Tetragonal In4GaP4As from first principles

The starting structure is that of InP (F-43m), with 1/5 of the In replaced by Ga and 1/5 of the P replaced by As in one ordered arrangement.

How was it computed?
We optimised the atoms and lattice with plane-wave PBEsol in our DFT code, keeping the symmetry. We then ran the hybrid HSE06 (our DFT code) and the hybrid HISS+SOC (our DFT code) on the result.

Computing times, on virtual CPUs of a shared AMD EPYC server
Method | k-points | One run
PBEsol (our DFT code) | 6×6×6 | 44 s on 1 CPU
r2SCAN (VASP) | 6×6×6 | not given
HISS+SOC (our DFT code) | 4×4×4 | 5.4 min on 8 CPUs
HSE06 (our DFT code) | 4×4×4 | 2 min on 2 CPUs
One run is the wall time to compute the 10-atom cell from scratch, at fixed geometry with those k-points, plus any analysis of its bands, orbitals and charges, which differs between methods. Semilocal runs correct the energies, forces and stresses of HISS+SOC (our DFT code) and HSE06 (our DFT code) for a coarse k-mesh, and a single run's time leaves them out.

The formation energy's elemental references include orthorhombic P. HISS is a doubly range-separated hybrid on PBE, with exact exchange only at middle range. The HSE06 k-mesh is coarse, which can put its gap about 0.05 eV off.

What does the calculation predict?
Property | Method and value
Band gap (eV) | PBEsol gives 0.42, HSE06 gives 1.31, HISS+SOC gives 1.60
Formation energy (eV/atom) | PBEsol gives −0.223
Volume per atom (Å³) | PBEsol gives 24.79
Bulk modulus (GPa) | PBEsol gives 67

In PBEsol the gap is direct; the valence edge is mainly P p and As p; the conduction edge is mainly In s and P s. The machine-learned potential PET-MAD-S 1.6 disagrees on the formation energy, giving −0.383 eV/atom.

What is known of its stability?
At 0 K, PBEsol finds no imaginary vibration at the zone centre.

Where are the atoms?
The crystal is tetragonal (I-4m2). Its primitive cell in JSON:
{"lattice_angstrom": [[4.1194, 0.0, 0.0], [0.0, -4.1194, 0.0], [-2.0597, -2.0597, -14.6103]], "species": ["P", "P", "P", "P", "Ga", "As", "In", "In", "In", "In"], "fractional": [[0.4569, 0.0431, 0.9138], [0.0431, 0.4569, 0.0862], [0.6449, 0.8551, 0.2898], [0.8551, 0.6449, 0.7102], [0.5, 0.5, 0.0], [0.25, 0.25, 0.5], [0.3043, 0.6957, 0.6085], [0.9059, 0.0941, 0.8118], [0.0941, 0.9059, 0.1882], [0.6957, 0.3043, 0.3915]]}